Relaxed structures: GaP

In GaP, a fraction x of the Ga atoms was replaced by Al. Every composition used one cell of 8 atoms with 4 of these sites, and the atoms and the lattice relaxed.

GaP (F-43m), relaxed in PBE+D4 (CP2K):
{"group": "F-43m", "cell": {"a": 5.446}, "sites": [["Ga", "4a", 0, 0, 0], ["P", "4c", 0.25, 0.25, 0.25]]}

AlGa3P4 (P-43m), relaxed in PBE+D4 (CP2K):
{"group": "P-43m", "cell": {"a": 5.447}, "sites": [["Al", "1a", 0, 0, 0], ["Ga", "3c", 0, 0.5, 0.5], ["P", "4e", 0.2493, 0.2493, 0.2493]]}

AlGaP2 (P-4m2), relaxed in PBEsol+D3(BJ) (Quantum ESPRESSO):
{"group": "P-4m2", "cell": {"a": 3.827, "c": 5.408}, "sites": [["Al", "1a", 0, 0, 0], ["Ga", "1c", 0.5, 0.5, 0.5], ["P", "2g", 0, 0.5, 0.7497]]}

AlGaP2 (P-4m2), relaxed in PBE+D4 (CP2K):
{"group": "P-4m2", "cell": {"a": 3.856, "c": 5.443}, "sites": [["Al", "1a", 0, 0, 0], ["Ga", "1c", 0.5, 0.5, 0.5], ["P", "2g", 0, 0.5, 0.7516]]}

Al3GaP4 (P-43m), relaxed in PBE+D4 (CP2K):
{"group": "P-43m", "cell": {"a": 5.451}, "sites": [["Al", "3d", 0, 0, 0.5], ["Ga", "1b", 0.5, 0.5, 0.5], ["P", "4e", 0.2491, 0.2491, 0.7509]]}
